Computed properties of NiAlO3 (R-3)

This crystal was built from CoAlO3 (P1) by replacing Co by Ni.

VASP relaxed the cell in PBEsol, with PBE PAW potentials (O, Al, Ni), a 520 eV cutoff, Gaussian smearing of 0.1 eV. A copy was also relaxed with the machine-learned potential PET-OMat-S.

Computing times, on virtual CPUs of a shared server
Method | k-points | One run
PBEsol (VASP) | 8×8×8 | 3.3 min on 8 CPUs
PET-OMat-S | n/a | under 1 s on 1 CPU
One run is the wall time to compute the 10-atom cell from scratch, at fixed geometry with those k-points, plus any analysis of its bands, orbitals and charges, which differs between methods.

The density of states is a broadened average over interpolated bands, and can be 20% or more from the value at the Fermi level itself. PBEsol often misses the gap of magnetic compounds like this one. Bulk NiAlO3 was computed with parallel spins. At its relaxed geometry under PBEsol, one antiparallel start ends about 50 meV per magnetic atom higher, and no other order was tried.

Method | Formation energy (eV/atom) | Spin moment per atom (μB) | Volume per atom (Å³) | Density of states within 0.4 eV of E_F (states/eV per atom)
PBEsol | −1.902 | 0.20 | 8.77 | 0.43
PET-OMat-S | n/a | n/a | 9.31 | n/a

It has no band gap in PBEsol, and the states at the Fermi level are mainly Ni d and O p.

At 0 K, PET-OMat-S finds almost no stiffness against one strain.

data_NiAlO3
_symmetry_space_group_name_H-M 'R-3'
_symmetry_Int_Tables_number 148
_cell_length_a 4.836
_cell_length_b 4.836
_cell_length_c 12.993
_cell_angle_alpha 90
_cell_angle_beta 90
_cell_angle_gamma 120
loop_
_atom_site_label
_atom_site_fract_x
_atom_site_fract_y
_atom_site_fract_z
O1 0.3617 0.0303 0.0857
Al1 0 0 0.1474
Ni1 0 0 0.3473